Relaxed structures: GeSi2C2Sn

The amount of Ga in GeSi2C2Sn was varied, by putting it in place of one Ge atom in cells of 54 and 24 atoms. In each cell the atoms and the lattice relaxed.

Ga substituting for Ge in GeSi2C2Sn (P3m1), 11.1% Ga, relaxed in PBE:
{"group": "R3m", "cell": {"a": 10.556, "c": 26.52}, "sites": [["C", "9b", 0.1105, 0.5553, 0.8951], ["C", "9b", 0.1106, 0.5553, 0.5606], ["C", "9b", 0.1109, 0.2218, 0.5605], ["C", "9b", 0.222, 0.111, 0.653], ["C", "9b", 0.222, 0.4441, 0.9865], ["C", "9b", 0.2221, 0.4442, 0.6521], ["Ga", "3a", 0, 0, 0.1127], ["Ge", "3a", 0, 0, 0.4487], ["Ge", "3a", 0, 0, 0.7825], ["Ge", "18c", 0.0008, 0.3317, 0.1158], ["Si", "9b", 0.1087, 0.2173, 0.1567], ["Si", "9b", 0.1106, 0.5553, 0.4887], ["Si", "9b", 0.1109, 0.2218, 0.4887], ["Si", "9b", 0.222, 0.4439, 0.5819], ["Si", "9b", 0.2221, 0.4443, 0.916], ["Si", "9b", 0.2221, 0.4443, 0.2492], ["Sn", "3a", 0, 0, 0.0158], ["Sn", "3a", 0, 0, 0.3493], ["Sn", "3a", 0, 0, 0.683], ["Sn", "18c", 0.0009, 0.3338, 0.6827]]}

Ga substituting for Ge in GeSi2C2Sn (P3m1), 25% Ga, relaxed in PBE:
{"group": "P3m1", "cell": {"a": 7.007, "c": 8.891}, "sites": [["C", "1b", "1/3", "2/3", 0.0137], ["C", "1c", "2/3", "1/3", 0.2923], ["C", "3d", 0.1672, 0.3344, 0.2899], ["C", "3d", 0.3349, 0.1674, 0.0177], ["Ga", "1a", 0, 0, 0.67], ["Ge", "3d", 0.5014, 0.0029, 0.6805], ["Si", "1b", "1/3", "2/3", 0.7989], ["Si", "1c", "2/3", "1/3", 0.0822], ["Si", "3d", 0.1674, 0.3347, 0.0806], ["Si", "3d", 0.3271, 0.1636, 0.8039], ["Sn", "1a", 0, 0, 0.3802], ["Sn", "3d", 0.0005, 0.5003, 0.3816]]}
